Crystal record: Hf2Zr2Se5Te3 (Pm)

The starting structure is that of HfSe2 (P-3m1), with 1/2 of the Hf replaced by Zr and 3/8 of the Se replaced by Te in one ordered arrangement.

We optimised the atoms and lattice with plane-wave PBE+D3(BJ) in VASP, keeping the symmetry. We then ran r2SCAN (VASP) on the result.

Computing times, on virtual CPUs of a shared server
Method | k-points | One run
PBE+D3(BJ) (VASP) | 3×8×3 | 4.2 min on 1 CPU
r2SCAN (VASP) | 3×8×3 | 5.9 min on 2 CPUs
One run is the wall time to compute the 12-atom cell from scratch, at fixed geometry with those k-points, plus any analysis of its bands, orbitals and charges, which differs between methods.

The density of states is a broadened average over interpolated bands, and can be 20% or more from the value at the Fermi level itself.

Monoclinic, Pm (No. 6), with a = 9.098 Å, b = 3.768 Å, c = 9.105 Å, β = 92.0°
Se 1b (0.541, 1/2, 0.718), 1a (0.295, 0, 0.961), 1b (0.048, 1/2, 0.206), 1a (0.798, 0, 0.466), 1b (0.961, 1/2, 0.795)
Zr 1b (0.762, 1/2, 0.260), 1a (0.510, 0, 0.511)
Te 1a (0.694, 0, 0.024), 1b (0.444, 1/2, 0.276), 1a (0.190, 0, 0.526)
Hf 1a (0.006, 0, 0.000), 1b (0.252, 1/2, 0.759)

Property | PBE+D3(BJ) | r2SCAN
Formation energy (eV/atom) | −1.152 | n/a
Volume per atom (Å³) | 25.99 | n/a
Density of states within 0.4 eV of E_F (states/eV per atom) | 0.23 | 0.16

It has no band gap in PBE+D3(BJ).